Computed properties of Ti2Ir2In (P4/mbm)

This crystal was built from Ti2Co2In (P4/mbm) by replacing Co by Ir.

Structure relaxed by r2SCAN in the program VASP. Relaxed separately: PBEsol (Quantum ESPRESSO) and the machine-learned potential MACE-MPA-0.

Computing times, on virtual CPUs of a shared Intel Xeon server
Method | k-points | One run
r2SCAN (VASP) | 5×5×11 | not given
r2SCAN (GPAW) | 5×5×11 | 14 min on 8 CPUs
PBEsol (Quantum ESPRESSO) | 5×5×11 | not given
SCAN (VASP) | 5×5×11 | not given
TASK (VASP) | 5×5×11 | not given
MACE-MPA-0 | n/a | under 1 s on 1 CPU
One run is the wall time to compute the 10-atom cell from scratch, at fixed geometry with those k-points, plus any analysis of its bands, orbitals and charges, which differs between methods.

The density of states is a broadened average over interpolated bands, and can be 20% or more from the value at the Fermi level itself.

data_Ti2Ir2In
_symmetry_space_group_name_H-M 'P4/mbm'
_symmetry_Int_Tables_number 127
_cell_length_a 7.477
_cell_length_b 7.477
_cell_length_c 2.967
_cell_angle_alpha 90
_cell_angle_beta 90
_cell_angle_gamma 90
loop_
_atom_site_label
_atom_site_fract_x
_atom_site_fract_y
_atom_site_fract_z
Ti1 0.3409 0.1591 0
Ir1 0.1344 0.3656 0.5
In1 0 0 0.5

Property | Method and value
Formation energy (eV/atom) | r2SCAN gives −0.768, PBEsol gives −0.659, MACE-MPA-0 gives −0.679
Volume per atom (Å³) | r2SCAN gives 16.58, PBEsol gives 16.20, MACE-MPA-0 gives 16.61
Bulk modulus (GPa) | MACE-MPA-0 gives 157
Density of states at E_F (states/eV per atom) | r2SCAN gives 0.65, PBEsol gives 0.67

It has no band gap in r2SCAN, and the states at the Fermi level are mainly Ti d and Ir d.

At 0 K, MACE-MPA-0 finds no imaginary vibration in a supercell of 40 atoms.